Tetragonal Ru2Rh2NiAl5 from first principles

The starting structure is that of RuAl (Pm-3m), with 2/5 of the Ru replaced by Rh and 1/5 of the Ru replaced by Ni in one ordered arrangement.

The geometry is from r2SCAN (our DFT code, 500 eV cutoff) under symmetry constraints. Single-point runs followed with the hybrid HSE06 (our DFT code). Values from PBEsol (our DFT code) and the machine-learned potential PET-OMat-S follow a separate relaxation.

Computing times, on virtual CPUs of a shared AMD EPYC server
Method | k-points | One run
r2SCAN (our DFT code) | 11×11×2 | 79 s on 1 CPU
r2SCAN (VASP) | 11×11×2 | not given
PBEsol (our DFT code) | 11×11×2 | 40 s on 1 CPU
r2SCAN (our DFT code, second run) | 11×11×2 | 48 s on 1 CPU
HSE06 (our DFT code) | 10×10×2 | 2.3 min on 4 CPUs
PET-OMat-S | n/a | under 1 s on 1 CPU
One run is the wall time to compute the 10-atom cell from scratch, at fixed geometry with those k-points, plus any analysis of its bands, orbitals and charges, which differs between methods.

The properties listed below are for a state with no moment on Ni. HSE06 tends to make a metal's bands too wide and its moments too large, so a GGA is often nearer to measurement. The density of states is a broadened average over interpolated bands, and can be 20% or more from the value at the Fermi level itself.

The crystal is tetragonal (P4mm). Its primitive cell in extended XYZ format, in Å:
10
Lattice="2.9781 0 0 0 2.9781 0 0 0 14.6022" pbc="T T T"
Al 0 0 14.515
Al 0 0 2.925
Al 0 0 5.803
Al 0 0 8.853
Al 0 0 11.716
Ni 1.489 1.489 13.15
Ru 1.489 1.489 4.347
Ru 1.489 1.489 10.321
Rh 1.489 1.489 1.352
Rh 1.489 1.489 7.33

At 0 K, PBEsol finds no imaginary vibration at the zone centre.

Formation energy (eV/atom): r2SCAN gives −0.924, PBEsol gives −0.853, PET-OMat-S gives −0.848
Volume per atom (Å³): r2SCAN gives 12.95, PBEsol gives 12.88, PET-OMat-S gives 13.25
Bulk modulus (GPa): PBEsol gives 206, PET-OMat-S gives 184
Density of states at E_F (states/eV per atom): r2SCAN gives 0.31, HSE06 gives 0.23, PBEsol gives 0.34
Shear modulus (GPa): PBEsol gives 116, PET-OMat-S gives 104
Debye temperature from elasticity (K): PBEsol gives 545, PET-OMat-S gives 520
Highest phonon at Γ (cm⁻¹): PBEsol gives 395, PET-OMat-S gives 378

It has no band gap in r2SCAN. It has none in HSE06 either.